Relaxed structures: HfZr3O8

In HfZr3O8, every Hf atom was replaced by Si, Ti or Ge. Each began in the structure of HfZr3O8, and the atoms and the lattice relaxed within its symmetry.

HfZr3O8 (P-4m2), relaxed in PBEsol (VASP):
{"group": "P-4m2", "cell": {"a": 3.578, "c": 10.33}, "sites": [["Hf", "1d", 0, 0, 0.5], ["O", "2g", 0, 0.5, 0.1492], ["O", "2g", 0, 0.5, 0.4003], ["O", "2g", 0, 0.5, 0.6474], ["O", "2g", 0, 0.5, 0.8983], ["Zr", "1a", 0, 0, 0], ["Zr", "2f", 0.5, 0.5, 0.2508]]}

SiZr3O8 (P-4m2), unstable to distortion according to a learned potential, relaxed in PBEsol (VASP):
{"group": "P-4m2", "cell": {"a": 3.476, "c": 10.528}, "sites": [["O", "2g", 0, 0.5, 0.1562], ["O", "2g", 0, 0.5, 0.4243], ["O", "2g", 0, 0.5, 0.6518], ["O", "2g", 0, 0.5, 0.902], ["Si", "1d", 0, 0, 0.5], ["Zr", "1a", 0, 0, 0], ["Zr", "2f", 0.5, 0.5, 0.2536]]}

TiZr3O8 (P-4m2), unstable to distortion according to a learned potential, relaxed in PBEsol (VASP):
{"group": "P-4m2", "cell": {"a": 3.537, "c": 10.32}, "sites": [["O", "2g", 0, 0.5, 0.1539], ["O", "2g", 0, 0.5, 0.4123], ["O", "2g", 0, 0.5, 0.6473], ["O", "2g", 0, 0.5, 0.8995], ["Ti", "1d", 0, 0, 0.5], ["Zr", "1a", 0, 0, 0], ["Zr", "2f", 0.5, 0.5, 0.2543]]}

GeZr3O8 (P-4m2), unstable to distortion according to a learned potential, relaxed in PBEsol (VASP):
{"group": "P-4m2", "cell": {"a": 3.522, "c": 10.528}, "sites": [["Ge", "1d", 0, 0, 0.5], ["O", "2g", 0, 0.5, 0.1549], ["O", "2g", 0, 0.5, 0.4163], ["O", "2g", 0, 0.5, 0.6548], ["O", "2g", 0, 0.5, 0.9031], ["Zr", "1a", 0, 0, 0], ["Zr", "2f", 0.5, 0.5, 0.2512]]}

TiZr3O8 (P-4m2), held on the lattice of HfZr3O8, relaxed in PBEsol (VASP):
{"group": "P-4m2", "cell": {"a": 3.578, "c": 10.33}, "sites": [["O", "2g", 0, 0.5, 0.1554], ["O", "2g", 0, 0.5, 0.4135], ["O", "2g", 0, 0.5, 0.6492], ["O", "2g", 0, 0.5, 0.9012], ["Ti", "1d", 0, 0, 0.5], ["Zr", "1a", 0, 0, 0], ["Zr", "2f", 0.5, 0.5, 0.2541]]}
